Relaxed structures: GeO2

In GeO2, every Ge atom was replaced by Si or Sn. Each began in the structure of GeO2, and the atoms and the lattice relaxed within its symmetry.

GeO2 (Ama2), relaxed in HSE06 (our DFT code):
{"group": "Ama2", "cell": {"a": 8.648, "b": 9.063, "c": 5.138}, "sites": [["Ge", "8c", 0.0633, 0.1643, 0.9999], ["O", "4a", 0, 0, 0.1402], ["O", "4b", 0.25, 0.1536, 0.8756], ["O", "8c", 0.0599, 0.2989, 0.2406]]}

GeO2 (Ama2), relaxed in PBEsol (our DFT code):
{"group": "Ama2", "cell": {"a": 8.602, "b": 8.956, "c": 5.092}, "sites": [["Ge", "8c", 0.0637, 0.1645, 0], ["O", "4a", 0, 0, 0.155], ["O", "4b", 0.25, 0.153, 0.8617], ["O", "8c", 0.0661, 0.3046, 0.24]]}

GeO2 (Ama2), relaxed in r2SCAN (our DFT code):
{"group": "Ama2", "cell": {"a": 8.598, "b": 8.958, "c": 5.077}, "sites": [["Ge", "8c", 0.0637, 0.1642, 0.9999], ["O", "4a", 0, 0, 0.1515], ["O", "4b", 0.25, 0.1523, 0.8664], ["O", "8c", 0.0639, 0.3032, 0.2395]]}

GeO2 (Ama2), relaxed in SOGGA (VASP):
{"group": "Ama2", "cell": {"a": 8.586, "b": 8.932, "c": 5.083}, "sites": [["Ge", "8c", 0.0637, 0.1645, 0.9999], ["O", "4a", 0, 0, 0.1549], ["O", "4b", 0.25, 0.1531, 0.8623], ["O", "8c", 0.0658, 0.3047, 0.2398]]}

SiO2 (Ama2), relaxed in SOGGA (VASP):
{"group": "Ama2", "cell": {"a": 8.342, "b": 8.851, "c": 5.018}, "sites": [["O", "4a", 0, 0, 0.0952], ["O", "4b", 0.25, 0.1579, 0.9165], ["O", "8c", 0.0412, 0.2829, 0.243], ["Si", "8c", 0.0626, 0.1647, 0.9995]]}

SnO2 (Ama2), relaxed in HSE06 (our DFT code):
{"group": "Ama2", "cell": {"a": 9.701, "b": 10.031, "c": 5.806}, "sites": [["O", "4a", 0, 0, 0.8671], ["O", "4b", 0.25, 0.3419, 0.6157], ["O", "8c", 0.0551, 0.2017, 0.2599], ["Sn", "8c", 0.0636, 0.3342, 0.5004]]}

SnO2 (Ama2), relaxed in SOGGA (VASP):
{"group": "Ama2", "cell": {"a": 9.615, "b": 9.615, "c": 5.744}, "sites": [["O", "4a", 0, 0, 0.842], ["O", "4b", 0.25, 0.3388, 0.6376], ["O", "8c", 0.0641, 0.1886, 0.261], ["Sn", "8c", 0.0647, 0.332, 0.5009]]}
